Relaxed structures: Cs2LaYZn2Te6

A uniaxial stress strained Cs2LaYZn2Te6 along [001]. Positive strain is tensile. Indices refer to the conventional cell of the ordered crystal (C2/m). The atoms and the rest of the lattice relaxed, so that the only stress is the imposed one.

Cs2LaYZn2Te6 (C2/m), -1% uniaxial strain along [001], relaxed in PBE:
{"group": "C2/m", "cell": {"a": 17.345, "b": 4.522, "c": 11.872, "beta": 90.71}, "sites": [["Cs", "4i", 0.247, 0.5, 0.7546], ["La", "2c", 0, 0, 0.5], ["Te", "4i", 0.0605, 0, 0.757], ["Te", "4i", 0.1165, 0.5, 0.0604], ["Te", "4i", 0.1232, 0.5, 0.4336], ["Y", "2a", 0, 0, 0], ["Zn", "4i", 0.0351, 0.5, 0.2483]]}

Cs2LaYZn2Te6 (C2/m), +1% uniaxial strain along [001], relaxed in PBE:
{"group": "C2/m", "cell": {"a": 17.246, "b": 4.514, "c": 12.112, "beta": 90.53}, "sites": [["Cs", "4i", 0.2467, 0.5, 0.7558], ["La", "2c", 0, 0, 0.5], ["Te", "4i", 0.059, 0, 0.7568], ["Te", "4i", 0.1168, 0.5, 0.0612], ["Te", "4i", 0.1234, 0.5, 0.4314], ["Y", "2a", 0, 0, 0], ["Zn", "4i", 0.0363, 0.5, 0.248]]}

Cs2LaYZn2Te6 (C2/m), +2% uniaxial strain along [001], relaxed in PBE:
{"group": "C2/m", "cell": {"a": 17.2, "b": 4.511, "c": 12.232, "beta": 90.15}, "sites": [["Cs", "4i", 0.2468, 0.5, 0.758], ["La", "2c", 0, 0, 0.5], ["Te", "4i", 0.0585, 0, 0.7563], ["Te", "4i", 0.1169, 0.5, 0.0609], ["Te", "4i", 0.1234, 0.5, 0.4294], ["Y", "2a", 0, 0, 0], ["Zn", "4i", 0.0366, 0.5, 0.2477]]}

Cs2LaYZn2Te6 (C2/m), +2% uniaxial strain along [001], other dimensions held, relaxed in PBE:
{"group": "C2/m", "cell": {"a": 17.295, "b": 4.518, "c": 12.231, "beta": 90.7}, "sites": [["Cs", "4i", 0.2472, 0.5, 0.7555], ["La", "2c", 0, 0, 0.5], ["Te", "4i", 0.0586, 0, 0.7571], ["Te", "4i", 0.1161, 0.5, 0.0625], ["Te", "4i", 0.1226, 0.5, 0.4304], ["Y", "2a", 0, 0, 0], ["Zn", "4i", 0.0359, 0.5, 0.2478]]}
